Relaxed structures: GeO2

The amount of Pb in GeO2 was varied, by putting it in place of one Ge atom in cells of 48, 24 and 12 atoms. In each cell the atoms and the lattice relaxed.

GeO2 (P42/mnm), relaxed in PBEsol+D3(BJ) (GPAW):
{"group": "P4_2/mnm", "cell": {"a": 4.414, "c": 2.887}, "sites": [["Ge", "2a", 0, 0, 0], ["O", "4f", 0.1943, 0.8057, 0.5]]}

GeO2 (P42/mnm), relaxed in vdW-DF-C09 (SIESTA):
{"group": "P4_2/mnm", "cell": {"a": 4.456, "c": 2.935}, "sites": [["Ge", "2a", 0, 0, 0], ["O", "4f", 0.1936, 0.8064, 0.5]]}

Pb substituting for Ge in GeO2 (P42/mnm), 6.25% Pb, relaxed in HSE06 (our DFT code):
{"group": "Fmmm", "cell": {"a": 11.576, "b": 12.541, "c": 12.613}, "sites": [["Ge", "4b", 0, 0, 0.5], ["Ge", "8c", 0, 0.25, 0.25], ["Ge", "8f", 0.25, 0.25, 0.25], ["Ge", "8g", 0.2446, 0, 0.5], ["Ge", "16n", 0.1259, 0, 0.2556], ["Ge", "16o", 0.1265, 0.2484, 0.5], ["O", "8i", 0, 0, 0.1664], ["O", "8i", 0, 0, 0.3519], ["O", "16j", 0.25, 0.25, 0.0977], ["O", "16m", 0, 0.2462, 0.0957], ["O", "16n", 0.2493, 0, 0.1537], ["O", "16o", 0.1231, 0.0969, 0.5], ["O", "16o", 0.1401, 0.102, 0], ["O", "32p", 0.1249, 0.1536, 0.2522], ["Pb", "4a", 0, 0, 0]]}

Pb substituting for Ge in GeO2 (P42/mnm), 6.25% Pb, relaxed in PBEsol (our DFT code):
{"group": "Fmmm", "cell": {"a": 11.667, "b": 12.601, "c": 12.672}, "sites": [["Ge", "4b", 0, 0, 0.5], ["Ge", "8c", 0, 0.25, 0.25], ["Ge", "8f", 0.25, 0.25, 0.25], ["Ge", "8g", 0.2446, 0, 0.5], ["Ge", "16n", 0.1259, 0, 0.2558], ["Ge", "16o", 0.1265, 0.2483, 0.5], ["O", "8i", 0, 0, 0.1667], ["O", "8i", 0, 0, 0.352], ["O", "16j", 0.25, 0.25, 0.0977], ["O", "16m", 0, 0.2458, 0.0957], ["O", "16n", 0.2492, 0, 0.1537], ["O", "16o", 0.1231, 0.0969, 0.5], ["O", "16o", 0.1405, 0.1022, 0], ["O", "32p", 0.1249, 0.1536, 0.2523], ["Pb", "4a", 0, 0, 0]]}

Pb substituting for Ge in GeO2 (P42/mnm), 6.25% Pb, relaxed in r2SCAN (our DFT code):
{"group": "Fmmm", "cell": {"a": 11.613, "b": 12.548, "c": 12.623}, "sites": [["Ge", "4b", 0, 0, 0.5], ["Ge", "8c", 0, 0.25, 0.25], ["Ge", "8f", 0.25, 0.25, 0.25], ["Ge", "8g", 0.2445, 0, 0.5], ["Ge", "16n", 0.1259, 0, 0.2557], ["Ge", "16o", 0.1266, 0.2484, 0.5], ["O", "8i", 0, 0, 0.1667], ["O", "8i", 0, 0, 0.3522], ["O", "16j", 0.25, 0.25, 0.0979], ["O", "16m", 0, 0.246, 0.0958], ["O", "16n", 0.2493, 0, 0.1535], ["O", "16o", 0.1231, 0.0971, 0.5], ["O", "16o", 0.1406, 0.1023, 0], ["O", "32p", 0.1249, 0.1534, 0.2522], ["Pb", "4a", 0, 0, 0]]}

Pb substituting for Ge in GeO2 (P42/mnm), 6.25% Pb, relaxed in r2SCAN+rVV10 (our DFT code):
{"group": "Fmmm", "cell": {"a": 11.614, "b": 12.514, "c": 12.587}, "sites": [["Ge", "4b", 0, 0, 0.5], ["Ge", "8c", 0, 0.25, 0.25], ["Ge", "8f", 0.25, 0.25, 0.25], ["Ge", "8g", 0.2446, 0, 0.5], ["Ge", "16n", 0.1259, 0, 0.2557], ["Ge", "16o", 0.1266, 0.2484, 0.5], ["O", "8i", 0, 0, 0.1665], ["O", "8i", 0, 0, 0.3522], ["O", "16j", 0.25, 0.25, 0.0981], ["O", "16m", 0, 0.2459, 0.096], ["O", "16n", 0.2493, 0, 0.1534], ["O", "16o", 0.1231, 0.0972, 0.5], ["O", "16o", 0.1406, 0.1024, 0], ["O", "32p", 0.1249, 0.1533, 0.2523], ["Pb", "4a", 0, 0, 0]]}

Pb substituting for Ge in GeO2 (P42/mnm), 6.25% Pb, relaxed in vdW-DF-C09 (SIESTA):
{"group": "Fmmm", "cell": {"a": 11.885, "b": 12.673, "c": 12.749}, "sites": [["Ge", "4b", 0, 0, 0.5], ["Ge", "8c", 0, 0.25, 0.25], ["Ge", "8f", 0.25, 0.25, 0.25], ["Ge", "8g", 0.2445, 0, 0.5], ["Ge", "16n", 0.126, 0, 0.2563], ["Ge", "16o", 0.1265, 0.2481, 0.5], ["O", "8i", 0, 0, 0.1672], ["O", "8i", 0, 0, 0.3523], ["O", "16j", 0.25, 0.25, 0.0977], ["O", "16m", 0, 0.2448, 0.0957], ["O", "16n", 0.2489, 0, 0.1536], ["O", "16o", 0.123, 0.0968, 0.5], ["O", "16o", 0.1406, 0.1021, 0], ["O", "32p", 0.1249, 0.1535, 0.2527], ["Pb", "4a", 0, 0, 0]]}

Pb substituting for Ge in GeO2 (P42/mnm), 12.5% Pb, relaxed in HSE06 (our DFT code):
{"group": "Immm", "cell": {"a": 6.313, "b": 6.39, "c": 11.684}, "sites": [["Ge", "2c", 0, 0, 0.5], ["Ge", "4i", 0, 0, 0.256], ["Ge", "4j", 0, 0.5, 0.1268], ["Ge", "4j", 0, 0.5, 0.3715], ["O", "4g", 0, 0.3225, 0], ["O", "4h", 0, 0.3112, 0.5], ["O", "8l", 0, 0.3064, 0.2477], ["O", "8m", 0.1914, 0, 0.3775], ["O", "8m", 0.2041, 0, 0.1405], ["Pb", "2a", 0, 0, 0]]}

Pb substituting for Ge in GeO2 (P42/mnm), 12.5% Pb, relaxed in PBEsol (our DFT code):
{"group": "Immm", "cell": {"a": 6.345, "b": 6.42, "c": 11.778}, "sites": [["Ge", "2c", 0, 0, 0.5], ["Ge", "4i", 0, 0, 0.256], ["Ge", "4j", 0, 0.5, 0.127], ["Ge", "4j", 0, 0.5, 0.3716], ["O", "4g", 0, 0.3231, 0], ["O", "4h", 0, 0.3111, 0.5], ["O", "8l", 0, 0.3062, 0.2478], ["O", "8m", 0.1916, 0, 0.3775], ["O", "8m", 0.2043, 0, 0.1408], ["Pb", "2a", 0, 0, 0]]}

Pb substituting for Ge in GeO2 (P42/mnm), 12.5% Pb, relaxed in r2SCAN (our DFT code):
{"group": "Immm", "cell": {"a": 6.318, "b": 6.397, "c": 11.727}, "sites": [["Ge", "2c", 0, 0, 0.5], ["Ge", "4i", 0, 0, 0.256], ["Ge", "4j", 0, 0.5, 0.1269], ["Ge", "4j", 0, 0.5, 0.3714], ["O", "4g", 0, 0.3229, 0], ["O", "4h", 0, 0.3109, 0.5], ["O", "8l", 0, 0.3059, 0.2477], ["O", "8m", 0.1918, 0, 0.3775], ["O", "8m", 0.2047, 0, 0.1409], ["Pb", "2a", 0, 0, 0]]}

Pb substituting for Ge in GeO2 (P42/mnm), 12.5% Pb, relaxed in r2SCAN+rVV10 (our DFT code):
{"group": "Immm", "cell": {"a": 6.299, "b": 6.377, "c": 11.728}, "sites": [["Ge", "2c", 0, 0, 0.5], ["Ge", "4i", 0, 0, 0.256], ["Ge", "4j", 0, 0.5, 0.127], ["Ge", "4j", 0, 0.5, 0.3714], ["O", "4g", 0, 0.3228, 0], ["O", "4h", 0, 0.3105, 0.5], ["O", "8l", 0, 0.3055, 0.2477], ["O", "8m", 0.1922, 0, 0.3774], ["O", "8m", 0.205, 0, 0.1409], ["Pb", "2a", 0, 0, 0]]}

Pb substituting for Ge in GeO2 (P42/mnm), 12.5% Pb, relaxed in vdW-DF-C09 (SIESTA):
{"group": "Immm", "cell": {"a": 6.383, "b": 6.464, "c": 12.0}, "sites": [["Ge", "2c", 0, 0, 0.5], ["Ge", "4i", 0, 0, 0.2562], ["Ge", "4j", 0, 0.5, 0.1273], ["Ge", "4j", 0, 0.5, 0.3718], ["O", "4g", 0, 0.3237, 0], ["O", "4h", 0, 0.311, 0.5], ["O", "8l", 0, 0.306, 0.248], ["O", "8m", 0.1919, 0, 0.3774], ["O", "8m", 0.204, 0, 0.1408], ["Pb", "2a", 0, 0, 0]]}

Pb substituting for Ge in GeO2 (P42/mnm), 25% Pb, relaxed in HSE06 (our DFT code):
{"group": "Immm", "cell": {"a": 5.985, "b": 6.369, "c": 6.536}, "sites": [["Ge", "2b", 0, 0.5, 0.5], ["Ge", "4f", 0.247, 0, 0.5], ["O", "4i", 0, 0, 0.3201], ["O", "4j", 0, 0.5, 0.1859], ["O", "8n", 0.2247, 0.2983, 0.5], ["Pb", "2a", 0, 0, 0]]}

Pb substituting for Ge in GeO2 (P42/mnm), 25% Pb, relaxed in PBEsol (our DFT code):
{"group": "Immm", "cell": {"a": 6.037, "b": 6.402, "c": 6.567}, "sites": [["Ge", "2b", 0, 0.5, 0.5], ["Ge", "4f", 0.2473, 0, 0.5], ["O", "4i", 0, 0, 0.3207], ["O", "4j", 0, 0.5, 0.1861], ["O", "8n", 0.2243, 0.298, 0.5], ["Pb", "2a", 0, 0, 0]]}

Pb substituting for Ge in GeO2 (P42/mnm), 25% Pb, relaxed in r2SCAN (our DFT code):
{"group": "Immm", "cell": {"a": 6.014, "b": 6.374, "c": 6.546}, "sites": [["Ge", "2b", 0, 0.5, 0.5], ["Ge", "4f", 0.2469, 0, 0.5], ["O", "4i", 0, 0, 0.3204], ["O", "4j", 0, 0.5, 0.1862], ["O", "8n", 0.224, 0.2977, 0.5], ["Pb", "2a", 0, 0, 0]]}

Pb substituting for Ge in GeO2 (P42/mnm), 25% Pb, relaxed in PBEsol+D3(BJ) (GPAW):
{"group": "Immm", "cell": {"a": 6.032, "b": 6.375, "c": 6.518}, "sites": [["Ge", "2b", 0, 0.5, 0.5], ["Ge", "4f", 0.2477, 0, 0.5], ["O", "4i", 0, 0, 0.3197], ["O", "4j", 0, 0.5, 0.1875], ["O", "8n", 0.2255, 0.2976, 0.5], ["Pb", "2a", 0, 0, 0]]}

Pb substituting for Ge in GeO2 (P42/mnm), 25% Pb, relaxed in r2SCAN+rVV10 (our DFT code):
{"group": "Immm", "cell": {"a": 6.015, "b": 6.354, "c": 6.522}, "sites": [["Ge", "2b", 0, 0.5, 0.5], ["Ge", "4f", 0.247, 0, 0.5], ["O", "4i", 0, 0, 0.3201], ["O", "4j", 0, 0.5, 0.1868], ["O", "8n", 0.2241, 0.2974, 0.5], ["Pb", "2a", 0, 0, 0]]}

Pb substituting for Ge in GeO2 (P42/mnm), 25% Pb, relaxed in vdW-DF-C09 (SIESTA):
{"group": "Immm", "cell": {"a": 6.155, "b": 6.45, "c": 6.619}, "sites": [["Ge", "2b", 0, 0.5, 0.5], ["Ge", "4f", 0.2478, 0, 0.5], ["O", "4i", 0, 0, 0.3211], ["O", "4j", 0, 0.5, 0.1865], ["O", "8n", 0.2243, 0.2981, 0.5], ["Pb", "2a", 0, 0, 0]]}
